Tetragonal Ta5WCo4 from first principles

This crystal was built from Ta5WMo4 (P4/mmm) by replacing Mo by Co.

Method
We optimised the atoms and lattice with plane-wave r2SCAN, keeping the symmetry. For comparison we relaxed it with the hybrid HSE06 and PBEsol.

Computing times, on virtual CPUs of a shared AMD EPYC server
Method | k-points | One run
r2SCAN | 9×9×2 | 46 s on 1 CPU
PBEsol | 9×9×2 | 34 s on 1 CPU
r2SCAN+rVV10 | 9×9×2 | 29 s on 1 CPU
HSE06 | 9×9×2 | 65 s on 4 CPUs
HISS | 9×9×2 | 71 s on 4 CPUs
One run is the wall time to compute the 10-atom cell from scratch, at fixed geometry with those k-points, plus any analysis of its bands, orbitals and charges, which differs between methods.

r2SCAN: This metal's shear constants change too much with the k-mesh or smearing to give. The properties listed below are for a state with no moment on Co. Bulk Ta5WCo4 was computed without spin, since parallel spins gain little or nothing in it. At its relaxed geometry under PBEsol, an antiparallel start keeps its moments and ends about 15 meV per magnetic atom lower, which may be the k-mesh's error, so whether it is magnetic is left open. HSE06 tends to make a metal's bands too wide and its moments too large, so a GGA is often nearer to measurement. The density of states is a broadened average over interpolated bands, and can be 20% or more from the value at the Fermi level itself. A review of the runs doubts the bulk modulus, density of states and volume per atom from r2SCAN, r2SCAN+rVV10, HISS and HSE06, as a missing or small moment may come from starting with too little spin, or none.

Structure
The crystal is tetragonal (P4/mmm). Its primitive cell in extended XYZ format, in Å:
10
Lattice="3.1733 0 0 0 3.1733 0 0 0 14.4668" pbc="T T T"
Co 1.587 1.587 1.389
Co 1.587 1.587 13.078
Co 1.587 1.587 4.147
Co 1.587 1.587 10.32
Ta 0 0 0
Ta 0 0 2.774
Ta 0 0 11.693
Ta 0 0 5.66
Ta 0 0 8.807
W 1.587 1.587 7.233

Properties
Property | Method and value
Formation energy (eV/atom) | r2SCAN gives 0.027, HSE06 gives 0.230, PBEsol gives −0.094
Volume per atom (Å³) | r2SCAN gives 14.57, HSE06 gives 14.50, PBEsol gives 14.35
Bulk modulus (GPa) | r2SCAN gives 242, HSE06 gives 243, PBEsol gives 246
Density of states at E_F (states/eV per atom) | r2SCAN gives 1.06, HSE06 gives 0.75, PBEsol gives 1.06

It has no band gap in r2SCAN, and the states at the Fermi level are mainly Co d and Ta d. It has none in HSE06 or HISS either. The force field EAM disagrees on the bulk modulus, giving 173 GPa.

Stability
At 0 K, PBEsol finds no imaginary vibration at the zone centre, though the machine-learned potential MACE-MPA-0 finds it unstable, with imaginary vibration in a supercell of 40 atoms (down to 93i cm⁻¹). In r2SCAN it is unstable against its elements.